Relaxed structures: InSe

A uniaxial stress strained InSe along [0001]. Positive strain is tensile. The atoms and the rest of the lattice relaxed, so that the only stress is the imposed one.

InSe (P63/mmc), relaxed in optPBE-vdW (VASP):
{"group": "P6_3/mmc", "cell": {"a": 4.109, "c": 17.275}, "sites": [["In", "4f", "1/3", "2/3", 0.1679], ["Se", "4f", "1/3", "2/3", 0.5934]]}

InSe (P63/mmc), relaxed in LDA (SIESTA):
{"group": "P6_3/mmc", "cell": {"a": 3.996, "c": 16.445}, "sites": [["In", "4f", "1/3", "2/3", 0.1665], ["Se", "4f", "1/3", "2/3", 0.5882]]}

InSe (P63/mmc), -2% uniaxial strain along [0001], relaxed in r2SCAN+D3(BJ) (our DFT code):
{"group": "P6_3/mmc", "cell": {"a": 4.032, "c": 16.619}, "sites": [["In", "4f", "1/3", "2/3", 0.1665], ["Se", "4f", "1/3", "2/3", 0.5913]]}

InSe (P63/mmc), -2% uniaxial strain along [0001], relaxed in rVV10 (our DFT code):
{"group": "P6_3/mmc", "cell": {"a": 4.129, "c": 16.532}, "sites": [["In", "4f", "1/3", "2/3", 0.1646], ["Se", "4f", "1/3", "2/3", 0.588]]}

InSe (P63/mmc), -2% uniaxial strain along [0001], relaxed in HSE06+D3 (VASP):
{"group": "P6_3/mmc", "cell": {"a": 4.036, "c": 16.88}, "sites": [["In", "4f", "1/3", "2/3", 0.1676], ["Se", "4f", "1/3", "2/3", 0.5942]]}

InSe (P63/mmc), -2% uniaxial strain along [0001], relaxed in LDA (SIESTA):
{"group": "P6_3/mmc", "cell": {"a": 4.013, "c": 16.116}, "sites": [["In", "4f", "1/3", "2/3", 0.1652], ["Se", "4f", "1/3", "2/3", 0.5864]]}

InSe (P63/mmc), -1% uniaxial strain along [0001], relaxed in r2SCAN+D3(BJ) (our DFT code):
{"group": "P6_3/mmc", "cell": {"a": 4.026, "c": 16.789}, "sites": [["In", "4f", "1/3", "2/3", 0.1672], ["Se", "4f", "1/3", "2/3", 0.5923]]}

InSe (P63/mmc), -1% uniaxial strain along [0001], relaxed in rVV10 (our DFT code):
{"group": "P6_3/mmc", "cell": {"a": 4.12, "c": 16.701}, "sites": [["In", "4f", "1/3", "2/3", 0.1653], ["Se", "4f", "1/3", "2/3", 0.5888]]}

InSe (P63/mmc), -1% uniaxial strain along [0001], relaxed in HSE06+D3 (VASP):
{"group": "P6_3/mmc", "cell": {"a": 4.031, "c": 17.053}, "sites": [["In", "4f", "1/3", "2/3", 0.1683], ["Se", "4f", "1/3", "2/3", 0.5953]]}

InSe (P63/mmc), -1% uniaxial strain along [0001], relaxed in LDA (SIESTA):
{"group": "P6_3/mmc", "cell": {"a": 4.005, "c": 16.28}, "sites": [["In", "4f", "1/3", "2/3", 0.1658], ["Se", "4f", "1/3", "2/3", 0.5873]]}

InSe (P63/mmc), +1% uniaxial strain along [0001], relaxed in r2SCAN+D3(BJ) (our DFT code):
{"group": "P6_3/mmc", "cell": {"a": 4.016, "c": 17.128}, "sites": [["In", "4f", "1/3", "2/3", 0.1686], ["Se", "4f", "1/3", "2/3", 0.5945]]}

InSe (P63/mmc), +1% uniaxial strain along [0001], relaxed in rVV10 (our DFT code):
{"group": "P6_3/mmc", "cell": {"a": 4.103, "c": 17.038}, "sites": [["In", "4f", "1/3", "2/3", 0.1666], ["Se", "4f", "1/3", "2/3", 0.5906]]}

InSe (P63/mmc), +1% uniaxial strain along [0001], relaxed in HSE06+D3 (VASP):
{"group": "P6_3/mmc", "cell": {"a": 4.025, "c": 17.397}, "sites": [["In", "4f", "1/3", "2/3", 0.1698], ["Se", "4f", "1/3", "2/3", 0.5978]]}

InSe (P63/mmc), +1% uniaxial strain along [0001], relaxed in LDA (SIESTA):
{"group": "P6_3/mmc", "cell": {"a": 3.989, "c": 16.609}, "sites": [["In", "4f", "1/3", "2/3", 0.1671], ["Se", "4f", "1/3", "2/3", 0.5891]]}

InSe (P63/mmc), +2% uniaxial strain along [0001], relaxed in r2SCAN+D3(BJ) (our DFT code):
{"group": "P6_3/mmc", "cell": {"a": 4.013, "c": 17.298}, "sites": [["In", "4f", "1/3", "2/3", 0.1693], ["Se", "4f", "1/3", "2/3", 0.5956]]}

InSe (P63/mmc), +2% uniaxial strain along [0001], relaxed in rVV10 (our DFT code):
{"group": "P6_3/mmc", "cell": {"a": 4.097, "c": 17.207}, "sites": [["In", "4f", "1/3", "2/3", 0.1673], ["Se", "4f", "1/3", "2/3", 0.5917]]}

InSe (P63/mmc), +2% uniaxial strain along [0001], relaxed in optPBE-vdW (VASP):
{"group": "P6_3/mmc", "cell": {"a": 4.101, "c": 17.616}, "sites": [["In", "4f", "1/3", "2/3", 0.1693], ["Se", "4f", "1/3", "2/3", 0.5957]]}

InSe (P63/mmc), +2% uniaxial strain along [0001], relaxed in HSE06+D3 (VASP):
{"group": "P6_3/mmc", "cell": {"a": 4.023, "c": 17.569}, "sites": [["In", "4f", "1/3", "2/3", 0.1705], ["Se", "4f", "1/3", "2/3", 0.599]]}

InSe (P63/mmc), +2% uniaxial strain along [0001], relaxed in LDA (SIESTA):
{"group": "P6_3/mmc", "cell": {"a": 3.984, "c": 16.773}, "sites": [["In", "4f", "1/3", "2/3", 0.1678], ["Se", "4f", "1/3", "2/3", 0.5902]]}

InSe (P63/mmc), +2% uniaxial strain along [0001], other dimensions held, relaxed in r2SCAN+D3(BJ) (our DFT code):
{"group": "P6_3/mmc", "cell": {"a": 4.021, "c": 17.298}, "sites": [["In", "4f", "1/3", "2/3", 0.1692], ["Se", "4f", "1/3", "2/3", 0.5959]]}

InSe (P63/mmc), +2% uniaxial strain along [0001], other dimensions held, relaxed in rVV10 (our DFT code):
{"group": "P6_3/mmc", "cell": {"a": 4.112, "c": 17.207}, "sites": [["In", "4f", "1/3", "2/3", 0.1672], ["Se", "4f", "1/3", "2/3", 0.592]]}

InSe (P63/mmc), +2% uniaxial strain along [0001], other dimensions held, relaxed in HSE06+D3 (VASP):
{"group": "P6_3/mmc", "cell": {"a": 4.027, "c": 17.569}, "sites": [["In", "4f", "1/3", "2/3", 0.1704], ["Se", "4f", "1/3", "2/3", 0.5991]]}

InSe (P63/mmc), +2% uniaxial strain along [0001], other dimensions held, relaxed in LDA (SIESTA):
{"group": "P6_3/mmc", "cell": {"a": 3.996, "c": 16.773}, "sites": [["In", "4f", "1/3", "2/3", 0.1678], ["Se", "4f", "1/3", "2/3", 0.5906]]}
